Relaxed structures: In2GaSb2As

Films of In2GaSb2As with (010) faces were cut to different thicknesses. Each has the bulk's composition, and bare surfaces. Indices refer to the conventional cell of the ordered crystal (Cm). The in-plane lattice was held at the bulk's, and all atoms relaxed.

The (010) surface of In2GaSb2As (Cm), 4.5 Å film, relaxed in PBE:
12
Lattice="13.4322 0 0 -0.0249 6.3508 0 0 0 15.2432" pbc="T T F"
Sb 0.151 4.45 6.131
Sb 8.898 4.663 6.102
As 4.335 4.464 6.406
In 11.175 3.348 7.204
In 6.619 3.455 7.34
Ga 2.309 3.436 7.365
Ga 9.038 0.26 7.878
In 13.347 0.28 7.903
In 4.472 0.173 8.039
As 11.064 1.288 8.837
Sb 6.879 1.275 9.113
Sb 2.194 1.488 9.142

The (010) surface of In2GaSb2As (Cm), 6.7 Å film, relaxed in PBE:
18
Lattice="13.4322 0 0 -0.0249 6.3508 0 0 0 17.4863" pbc="T T F"
Sb 0.107 4.732 6.166
As 4.325 4.727 6.305
Sb 8.954 4.948 6.269
In 11.196 3.292 6.931
In 6.587 3.471 6.904
Ga 2.324 3.475 6.963
Sb 6.784 1.277 8.743
As 11.106 1.291 8.743
Sb 2.244 1.472 8.743
In 4.413 5.935 8.743
Ga 9.037 6.101 8.743
In 13.324 6.082 8.743
Ga 2.324 3.475 10.523
In 11.196 3.292 10.555
In 6.587 3.471 10.582
As 4.325 4.727 11.182
Sb 8.954 4.948 11.217
Sb 0.107 4.732 11.321

The (010) surface of In2GaSb2As (Cm), 9.0 Å film, relaxed in PBE:
24
Lattice="13.4322 0 0 -0.0249 6.3508 0 0 0 19.7295" pbc="T T F"
Sb 0.128 4.698 6.119
Sb 8.946 4.934 6.197
As 4.316 4.74 6.326
In 11.196 3.384 7.049
In 6.585 3.541 7.018
Ga 2.329 3.524 7.091
In 13.341 6.228 8.555
Ga 9.025 6.25 8.552
In 4.409 6.051 8.676
Sb 6.782 1.36 8.811
As 11.101 1.353 8.777
Sb 2.249 1.567 8.893
Sb 8.952 4.742 10.836
Sb 0.054 4.536 10.919
As 4.372 4.528 10.953
In 11.138 2.876 11.054
Ga 2.321 3.075 11.178
In 6.637 3.053 11.174
Ga 9.058 0.349 12.639
In 4.492 0.209 12.68
In 13.314 0.366 12.711
As 11.044 1.564 13.403
Sb 2.242 1.758 13.532
Sb 6.857 1.523 13.61
